Relaxed structures: TiSnS3Se

One point defect at a time was put into TiSnS3Se: S vacancy (site 2 of 3); S-on-Sn antisite. The perfect cell has 24 atoms. Its lattice was held, and the atoms relaxed.

TiSnS3Se (P3m1), relaxed in PBE+D3(BJ) (GPAW):
{"group": "P3m1", "cell": {"a": 3.554, "c": 11.639}, "sites": [["S", "1a", 0, 0, 0.7505], ["S", "1b", "1/3", "2/3", 0.25], ["S", "1c", "2/3", "1/3", 0.5104], ["Se", "1c", "2/3", "1/3", 0.9976], ["Sn", "1a", 0, 0, 0.3801], ["Ti", "1b", "1/3", "2/3", 0.8614]]}

TiSnS3Se (P3m1), relaxed in LDA (VASP):
{"group": "P3m1", "cell": {"a": 3.521, "c": 11.549}, "sites": [["S", "1a", 0, 0, 0.7505], ["S", "1b", "1/3", "2/3", 0.2495], ["S", "1c", "2/3", "1/3", 0.5119], ["Se", "1c", "2/3", "1/3", 0.9968], ["Sn", "1a", 0, 0, 0.3806], ["Ti", "1b", "1/3", "2/3", 0.8608]]}

A neutral S vacancy (site 2 of 3) in TiSnS3Se (P3m1), 24-atom cell, spin-polarized, relaxed in PBE+D3(BJ) (GPAW):
{"group": "P3m1", "cell": {"a": 7.107, "c": 11.639}, "sites": [["S", "1b", "1/3", "2/3", 0.5091], ["S", "1c", "2/3", "1/3", 0.2486], ["S", "3d", 0.0035, 0.5018, 0.7488], ["S", "3d", 0.1665, 0.3329, 0.2486], ["S", "3d", 0.3323, 0.1662, 0.5095], ["Se", "1b", "1/3", "2/3", 0.0153], ["Se", "3d", 0.3237, 0.1619, 0.9885], ["Sn", "1a", 0, 0, 0.3785], ["Sn", "3d", 0.0003, 0.5001, 0.3791], ["Ti", "1c", "2/3", "1/3", 0.8601], ["Ti", "3d", 0.1859, 0.3719, 0.8712]]}

A neutral S vacancy (site 2 of 3) in TiSnS3Se (P3m1), 24-atom cell, spin-polarized, relaxed in LDA (VASP) (doubtful):
{"group": "P3m1", "cell": {"a": 7.042, "c": 11.549}, "sites": [["S", "1b", "1/3", "2/3", 0.5102], ["S", "1c", "2/3", "1/3", 0.2475], ["S", "3d", 0.0044, 0.5022, 0.7502], ["S", "3d", 0.1665, 0.3329, 0.2475], ["S", "3d", 0.3331, 0.1666, 0.5102], ["Se", "1b", "1/3", "2/3", 0.0138], ["Se", "3d", 0.3226, 0.1613, 0.9881], ["Sn", "1a", 0, 0, 0.3788], ["Sn", "3d", 0.0004, 0.5002, 0.3789], ["Ti", "1c", "2/3", "1/3", 0.8607], ["Ti", "3d", 0.1853, 0.3705, 0.8711]]}

A neutral S-on-Sn antisite in TiSnS3Se (P3m1), 24-atom cell, relaxed in PBE+D3(BJ) (GPAW):
{"group": "P3m1", "cell": {"a": 7.107, "c": 11.639}, "sites": [["S", "1a", 0, 0, 0.3792], ["S", "1a", 0, 0, 0.753], ["S", "1b", "1/3", "2/3", 0.5088], ["S", "1c", "2/3", "1/3", 0.2507], ["S", "3d", 0.0017, 0.5008, 0.7502], ["S", "3d", 0.1593, 0.3186, 0.2529], ["S", "3d", 0.3181, 0.1591, 0.5062], ["Se", "1b", "1/3", "2/3", 0.0002], ["Se", "3d", 0.3352, 0.1676, 0.9977], ["Sn", "3d", 0.5, 0, 0.3797], ["Ti", "1c", "2/3", "1/3", 0.8601], ["Ti", "3d", 0.1664, 0.3328, 0.8626]]}

A neutral S-on-Sn antisite in TiSnS3Se (P3m1), 24-atom cell, relaxed in LDA (VASP):
{"group": "P3m1", "cell": {"a": 7.042, "c": 11.549}, "sites": [["S", "1a", 0, 0, 0.3797], ["S", "1a", 0, 0, 0.7527], ["S", "1b", "1/3", "2/3", 0.5102], ["S", "1c", "2/3", "1/3", 0.2503], ["S", "3d", 0.0011, 0.5006, 0.7503], ["S", "3d", 0.1585, 0.317, 0.2527], ["S", "3d", 0.3165, 0.1583, 0.5074], ["Se", "1b", "1/3", "2/3", 0.9989], ["Se", "3d", 0.3346, 0.1673, 0.997], ["Sn", "3d", 0.5, 0, 0.3802], ["Ti", "1c", "2/3", "1/3", 0.8603], ["Ti", "3d", 0.1665, 0.333, 0.8618]]}
